Tetragonal BeInAlTe4 from first principles

BeInAlTe4 was derived from BeInAlSe4 (I-4) by replacing Se by Te.

Structure relaxed by PBEsol in our DFT code. Also run on that structure: the hybrid HSE06 (our DFT code). Relaxed separately: the machine-learned potential MACE-MPA-0 and r2SCAN (our DFT code).

Computing times, on virtual CPUs of a shared AMD EPYC server
Method | k-points | One run
PBEsol (our DFT code) | 7×7×7 | 73 s on 1 CPU
r2SCAN (our DFT code) | 7×7×7 | 53 s on 1 CPU
mTASK (VASP) | 7×7×7 | not given
DD-r2SCANH (VASP) | 4×4×4 | not given
HSE06 (our DFT code) | 4×4×4 | 51 s on 2 CPUs
MACE-MPA-0 | n/a | under 1 s on 1 CPU
One run is the wall time to compute the 7-atom cell from scratch, at fixed geometry with those k-points, plus any analysis of its bands, orbitals and charges, which differs between methods. One run of DD-r2SCANH (VASP) leaves out the run for its permittivity.

Spin-orbit coupling is left out of the properties listed below, though the crystal holds Te.

{"space_group": "I-4 (No. 82)", "abc_angstrom": [6.004, 6.004, 11.639], "angles": [90, 90, 90], "sites": [["Be", "2a", 0, 0, 0], ["Al", "2c", 0, 0.5, 0.25], ["Te", "8g", 0.2382, 0.2633, 0.1046], ["In", "2d", 0.5, 0, 0.25]]}

Be has 4 Te at 2.45 Å; Al has 4 Te at 2.63 Å; In has 4 Te at 2.80 Å.

Property | Method and value
Band gap (eV) | PBEsol gives 0.75, HSE06 gives 1.45, r2SCAN gives 1.30
Formation energy (eV/atom) | PBEsol gives −0.334, MACE-MPA-0 gives −0.408, r2SCAN gives −0.498
Volume per atom (Å³) | PBEsol gives 29.97, MACE-MPA-0 gives 31.73, r2SCAN gives 31.12
Mean static permittivity | r2SCAN gives 10.3
Bulk modulus (GPa) | PBEsol gives 35, MACE-MPA-0 gives 36, r2SCAN gives 36
Harmonic-mean electron mass (m_e) | r2SCAN gives 0.290
Harmonic-mean hole mass (m_e) | r2SCAN gives 0.32
Mean electronic permittivity | r2SCAN gives 7.81

In PBEsol the gap is indirect; the valence edge is mainly Te p; the conduction edge is mainly Te p and In s.

At 0 K, PBEsol finds no imaginary vibration at the zone centre.